Crystal record: SnF2O3S2 (P3121)

SnF2O3S2 was derived from CF2O3S2 (P3121) by replacing C by Sn.

Method
r2SCAN+D3(BJ): meta-GGA DFT (VASP), gave the structure
HSE06+D3(BJ): hybrid DFT (VASP), at the r2SCAN+D3(BJ) geometry
rev-vdW-DF2: plane-wave DFT (VASP), relaxed for itself
MVS: meta-GGA DFT (VASP), at the r2SCAN+D3(BJ) geometry

Computing times, on virtual CPUs of a shared Intel Xeon server
Method | k-points | One run
r2SCAN+D3(BJ) (VASP) | 6×6×3 | not given
r2SCAN+D3(BJ) (GPAW) | 6×6×3 | 35 min on 8 CPUs
rev-vdW-DF2 (VASP) | 6×6×3 | not given
r2SCAN (VASP) | 6×6×3 | not given
MVS (VASP) | 6×6×3 | not given
HSE06+D3(BJ) (VASP) | 3×3×2 | not given
One run is the wall time to compute the 24-atom cell from scratch, at fixed geometry with those k-points, plus any analysis of its bands, orbitals and charges, which differs between methods. Semilocal runs correct the energies, forces and stresses of HSE06+D3(BJ) (VASP) for a coarse k-mesh, and a single run's time leaves them out.

An atom moved by 1.5 Å as the cell relaxed, so its bonds may not be those that it was built with. The formation energy's elemental references include the S8 molecule. MVS is the meta-GGA “made very simple”, a forerunner of SCAN. The HSE06+D3(BJ) k-mesh is coarse, which can put its gap about 0.05 eV off. The density of states is a broadened average over interpolated bands, and can be 20% or more from the value at the Fermi level itself.

Structure
{"space_group": "P3121 (No. 152)", "abc_angstrom": [5.72, 5.72, 12.873], "angles": [90, 90, 120], "sites": [["Sn", "3a", 0.3165, 0, 0.3333], ["O", "3a", 0.1344, 0.1344, 0], ["O", "6c", 0.3563, 0.184, 0.176], ["F", "6c", 0.0502, 0.6451, 0.2807], ["S", "6c", 0.2512, 0.3296, 0.1083]]}

Properties
Property | Method and value
Band gap (eV) | r2SCAN+D3(BJ) gives 0.40, HSE06+D3(BJ) gives 1.07, rev-vdW-DF2 gives 0.00, MVS gives 0.64
Formation energy (eV/atom) | r2SCAN+D3(BJ) gives −1.262, rev-vdW-DF2 gives −1.259
Volume per atom (Å³) | r2SCAN+D3(BJ) gives 15.20, rev-vdW-DF2 gives 15.56
Density of states within 0.4 eV of E_F (states/eV per atom) | rev-vdW-DF2 gives 0.10

In r2SCAN+D3(BJ) the gap is indirect; the valence edge is mainly S p and O p; the conduction edge is mainly Sn s and S p.